Hexagonal MnZnSe2 from first principles

MnZnSe2 was modelled from MnZnTe2 (Amm2; itself made from ZnTe by substitution) by replacing Te by Se.

PBEsol: plane-wave DFT (VASP), gave the structure
MACE-MPA-0: machine-learned potential, relaxed for itself
LDA: plane-wave DFT (GPAW), at the PBEsol geometry

Computing times, on virtual CPUs of a shared server
Method | k-points | One run
PBEsol (VASP) | 6×9×9 | 3.5 min on 1 CPU
MACE-MPA-0 | n/a | under 1 s on 1 CPU
One run is the wall time to compute the 4-atom cell from scratch, at fixed geometry with those k-points, plus any analysis of its bands, orbitals and charges, which differs between methods.

A machine-learned potential finds that this structure, once disturbed, distorts and gains at least 70 meV per atom. The density of states is a broadened average over interpolated bands, and can be 20% or more from the value at the Fermi level itself. The orbitals' densities at the program's own Fermi level add up to more than the PBEsol density of states. Two such values in three are over 10% too low, and some by half. The formation energy's elemental references include antiferromagnetic fcc Mn. The Fermi velocity is from interpolated bands, which at times puts it 10 to 20% too low. The spins were started parallel, and another order may lie lower.

The crystal is hexagonal (P-6m2). Its primitive cell in JSON:
{"lattice_angstrom": [[5.5813, 0.0, 0.0], [0.0, 2.1607, 3.7424], [0.0, -2.1607, 3.7424]], "species": ["Mn", "Zn", "Se", "Se"], "fractional": [[0.5, 0.6667, 0.6667], [0.0, 0.3333, 0.3333], [0.5, 0.3333, 0.3333], [0.0, 0.6667, 0.6667]]}

At 0 K, MACE-MPA-0 finds it unstable, with imaginary vibration at the zone centre (down to 101i cm⁻¹).

Property | PBEsol | MACE-MPA-0 | LDA
Formation energy (eV/atom) | −0.310 | −0.453 | n/a
Spin moment per atom (μB) | 1.24 | n/a | 1.20
Volume per atom (Å³) | 22.57 | 23.70 | n/a
Bulk modulus (GPa) | n/a | 51 | n/a
Density of states at E_F (states/eV per atom) | 0.19 | n/a | 0.38
Mean Fermi velocity (10⁵ m/s) | 2.8 | n/a | 2.4

It has no band gap in PBEsol, and the states at the Fermi level are mainly Mn d.